Ce2Fe3Ir (R-3m)

This crystal was derived from CeRu2 (Fd-3m) by replacing Ru by Ir, then replacing 75% of the Ir by Fe in an ordered pattern.

GPAW relaxed the cell in PBE, with GPAW's PBE PAW data sets, plane waves to 550 eV, Gaussian smearing of 0.1 eV. A copy was also relaxed with the machine-learned potential PET-OMat-S.

Computing times, on virtual CPUs of a shared server
Method | k-points | One run
PBE (GPAW) | 8×8×8 | 2 min on 8 CPUs
PET-OMat-S | n/a | under 1 s on 1 CPU
One run is the wall time to compute the 6-atom cell from scratch, at fixed geometry with those k-points, plus any analysis of its bands, orbitals and charges, which differs between methods.

The spins were started parallel, and another order may lie lower.

Trigonal, R-3m (No. 166, hexagonal axes), with a = 5.096 Å, c = 13.364 Å
Fe 9d (0, 1/2, 1/2)
Ir 3a (0, 0, 0)
Ce 6c (0, 0, 0.3755)

Property | Method and value
Formation energy (eV/atom) | PET-OMat-S gives −0.283
Volume per atom (Å³) | PET-OMat-S gives 16.68
Bulk modulus (GPa) | PET-OMat-S gives 87

At 0 K, PET-OMat-S finds no imaginary vibration in a supercell of 48 atoms. Its PBE energy of mixing from CeIr2 and CeFe2 in the Fd-3m structure is −33 meV/atom.